Computed properties of AlInGa6Sb8 (F-43m)

AlInGa6Sb8 was modelled from GaSb (F-43m) by replacing 25% of the Ga by Al in an ordered pattern, then replacing 50% of the Al by In in an ordered pattern.

Method
We optimised the atoms and lattice with plane-wave PBE in GPAW, keeping the symmetry. We then ran the hybrid HSE06 (VASP) on the result. For comparison we relaxed it with the machine-learned potential PET-OMAD-S+D3(BJ).

Computing times, on virtual CPUs of a shared server
Method | k-points | One run
PBE (GPAW) | 4×4×4 | 4.8 min on 2 CPUs
HSE06 (VASP) | 2×2×2 | not given
PET-OMAD-S+D3(BJ) | n/a | under 1 s on 1 CPU
One run is the wall time to compute the 16-atom cell from scratch, at fixed geometry with those k-points, plus any analysis of its bands, orbitals and charges, which differs between methods.

Structure
The crystal is cubic (F-43m). Its primitive cell in extended XYZ format, in Å:
16
Lattice="7.2322 2.557 -4.4288 -7.2322 5.1139 0 7.2322 2.557 4.4288" pbc="T T T"
In 0 0 0
Al 3.616 5.114 0
Ga 10.847 3.837 2.212
Ga 7.234 6.391 -2.212
Ga 10.847 7.668 0
Ga 7.234 2.559 0
Ga 10.847 3.837 -2.212
Ga 7.234 6.391 2.212
Sb -4.433 5.114 0
Sb 6.327 5.114 0
Sb -0.933 6.351 -2.143
Sb 2.712 3.836 2.214
Sb -0.933 2.639 0
Sb 2.712 7.67 0
Sb -0.933 6.351 2.143
Sb 2.712 3.836 -2.214

Al has 4 Sb at 2.71 Å; In has 4 Sb at 2.80 Å; Ga has 4 Sb at 2.69 to 2.71 Å.

Properties
Property | Method and value
Band gap (eV) | PBE gives 0.00, HSE06 gives 0.57
Formation energy (eV/atom) | PBE gives −0.159, PET-OMAD-S+D3(BJ) gives −0.045
Volume per atom (Å³) | PBE gives 30.71, PET-OMAD-S+D3(BJ) gives 28.28
Bulk modulus (GPa) | PET-OMAD-S+D3(BJ) gives 53

It has no band gap in PBE.

Stability
At 0 K, PET-OMAD-S+D3(BJ) finds no imaginary vibration at the zone centre.